Computed properties of Hg3SnSe3Te (Amm2)

This crystal was derived from Pb3SnSe3Te (Amm2; itself made from PbSe by substitution) by replacing Pb by Hg.

r2SCAN: meta-GGA DFT (VASP), gave the structure
PBEsol: plane-wave DFT (VASP), relaxed for itself
MACE-MPA-0: machine-learned potential, relaxed for itself
N12: plane-wave DFT (VASP), relaxed for itself

Computing times, on virtual CPUs of a shared Intel Xeon server
Method | k-points | One run
r2SCAN (VASP) | 8×5×5 | not given
r2SCAN (GPAW) | 8×5×5 | 2.5 min on 8 CPUs
PBEsol (VASP) | 8×5×5 | not given
N12 (VASP) | 8×5×5 | not given
r2SCAN+rVV10 (VASP) | 8×5×5 | not given
HSE06 (VASP) | 8×6×6 | not given
MACE-MPA-0 | n/a | under 1 s on 1 CPU
One run is the wall time to compute the 8-atom cell from scratch, at fixed geometry with those k-points, plus any analysis of its bands, orbitals and charges, which differs between methods. HSE06 (VASP) takes its exact exchange from every second k-point along each axis.

A machine-learned potential finds that this structure, once disturbed, distorts and gains at least 47 meV per atom. N12 is a nonseparable gradient functional of the Minnesota family, fitted to molecules and solids. The density of states is a broadened average over interpolated bands, and can be 20% or more from the value at the Fermi level itself.

Property | r2SCAN | PBEsol | MACE-MPA-0 | N12
Formation energy (eV/atom) | −0.180 | −0.184 | −0.157 | −0.105
Volume per atom (Å³) | 25.51 | 24.62 | 26.49 | 25.21
Bulk modulus (GPa) | n/a | 65 | n/a | n/a
Density of states at E_F (states/eV per atom) | 0.26 | 0.29 | n/a | 0.29
Shear modulus (GPa) | n/a | 24 | n/a | n/a
Debye temperature from elasticity (K) | n/a | 184 | n/a | n/a

It has no band gap in r2SCAN. It has none in HSE06 either.

At 0 K, PBEsol finds no imaginary vibration at the zone centre, though MACE-MPA-0 finds it unstable, with imaginary vibration at the zone centre (down to 69i cm⁻¹).

The crystal is orthorhombic (Amm2). Its primitive cell in extended XYZ format, in Å:
8
Lattice="-4.1789 0 0 0 -5.8317 4.187 0 5.8317 4.187" pbc="T T T"
Se 0 0 6.327
Se -2.089 -2.984 4.161
Se -2.089 2.984 4.161
Sn -2.089 0 8.309
Te 0 0 2.105
Hg 0 2.876 6.262
Hg -2.089 0 4.282
Hg 0 -2.876 6.262